SrCaGaSbO6 (I-4)

This crystal was derived from Sr2GaTaO6 (I4/m) by replacing 50% of the Sr by Ca in an ordered pattern, then replacing Ta by Sb.

How was it computed?
VASP relaxed the cell in r2SCAN, with PBE PAW potentials (O, Ca_sv, Ga_d, Sr_sv, Sb), a 520 eV cutoff, Gaussian smearing of 0.02 eV. That geometry also served for the hybrid HSE06@PBE (GPAW). A copy was also relaxed with PBEsol (VASP).

Computing times, on virtual CPUs of a shared Intel Xeon server
Method | k-points | One run
r2SCAN (VASP) | 6×6×6 | not given
PBEsol (VASP) | 6×6×6 | not given
mBJ (VASP) | 6×6×6 | not given
HSE06@PBE (GPAW) | 3×3×3 | 2.2 min on 2 CPUs
One run is the wall time to compute the 10-atom cell from scratch, at fixed geometry with those k-points, plus any analysis of its bands, orbitals and charges, which differs between methods.

A machine-learned potential finds that this structure, once disturbed, distorts and gains at least 14 meV per atom.

What does the calculation predict?
Property | Method and value
Band gap (eV) | r2SCAN gives 2.56, HSE06@PBE gives 3.50, PBEsol gives 1.90
Formation energy (eV/atom) | r2SCAN gives −2.506, PBEsol gives −2.340
Volume per atom (Å³) | r2SCAN gives 11.90, PBEsol gives 11.88
Harmonic-mean electron mass (m_e) | r2SCAN gives 0.331, PBEsol gives 0.327

In r2SCAN the gap is direct; the valence edge is mainly O p; the conduction edge is mainly Sb s, Ga s and O s.

What is known of its stability?
At 0 K, the machine-learned potential MACE-MPA-0 finds it unstable, with imaginary vibration at the zone centre (down to 107i cm⁻¹).

Where are the atoms?
data_SrCaGaSbO6
_symmetry_space_group_name_H-M 'I-4'
_symmetry_Int_Tables_number 82
_cell_length_a 5.468
_cell_length_b 5.468
_cell_length_c 7.962
_cell_angle_alpha 90
_cell_angle_beta 90
_cell_angle_gamma 90
loop_
_atom_site_label
_atom_site_fract_x
_atom_site_fract_y
_atom_site_fract_z
O1 0.1981 0.6984 0.0096
O2 0 0 0.2513
Ga1 0 0 0
Ca1 0 0.5 0.25
Sr1 0.5 0 0.25
Sb1 0 0 0.5

Ca has 8 O at 2.45 to 2.73 Å.